Relaxed structures: InSb

In InSb, one Sb atom in 16 was replaced by Ge or Te. All runs used one cell of 32 atoms, in which the atoms and the lattice relaxed.

Ge substituting for Sb in InSb (F-43m), 1 in 16, spin-polarized, relaxed in PBE (Quantum ESPRESSO):
{"group": "I-43m", "cell": {"a": 13.224}, "sites": [["Ge", "2a", 0, 0, 0], ["In", "8c", 0.1172, 0.1172, 0.1172], ["In", "24g", 0.1255, 0.1255, 0.6258], ["Sb", "6b", 0, 0, 0.5], ["Sb", "24g", 0.0013, 0.2484, 0.2484]]}

Te substituting for Sb in InSb (F-43m), 1 in 16, relaxed in PBE (Quantum ESPRESSO):
{"group": "I-43m", "cell": {"a": 13.324}, "sites": [["In", "8c", 0.1297, 0.1297, 0.1297], ["In", "24g", 0.1242, 0.3751, 0.3751], ["Sb", "6b", 0, 0, 0.5], ["Sb", "24g", 0.0017, 0.2504, 0.7496], ["Te", "2a", 0, 0, 0]]}
